Orthorhombic CsLaAs from first principles

This crystal was derived from KLaAs (Imm2; itself made from Ba2Bi by substitution) by replacing K by Cs.

Structure relaxed by r2SCAN in the program VASP. Relaxed separately: PBEsol (VASP) and the machine-learned potential PET-OMat-S.

Computing times, on virtual CPUs of a shared Intel Xeon server
Method | k-points | One run
r2SCAN (VASP) | 9×9×9 | not given
r2SCAN (GPAW) | 9×9×9 | 2.6 h on 8 CPUs
PBEsol (VASP) | 9×9×9 | not given
PET-OMat-S | n/a | under 1 s on 1 CPU
One run is the wall time to compute the 6-atom cell from scratch, at fixed geometry with those k-points, plus any analysis of its bands, orbitals and charges, which differs between methods.

A machine-learned potential finds that this structure, once disturbed, distorts and gains at least 275 meV per atom. The density of states is a broadened average over interpolated bands, and can be 20% or more from the value at the Fermi level itself.

Formation energy (eV/atom): r2SCAN gives −0.539, PBEsol gives −0.381, PET-OMat-S gives −0.371
Volume per atom (Å³): r2SCAN gives 36.55, PBEsol gives 34.12, PET-OMat-S gives 36.98
Density of states at E_F (states/eV per atom): r2SCAN gives 0.78, PBEsol gives 0.80

It has no band gap in r2SCAN.

At 0 K, PET-OMat-S finds it unstable, with imaginary vibration at the zone centre (down to 66i cm⁻¹).

{"space_group": "Imm2 (No. 44)", "abc_angstrom": [4.505, 5.856, 16.623], "angles": [90, 90, 90], "sites": [["Cs", "2a", 0, 0, 0.3237], ["Cs", "2b", 0, 0.5, 0.0062], ["As", "2a", 0, 0, 0.1231], ["As", "2a", 0, 0, 0.8625], ["La", "2b", 0, 0.5, 0.4956], ["La", "2a", 0, 0, 0.6889]]}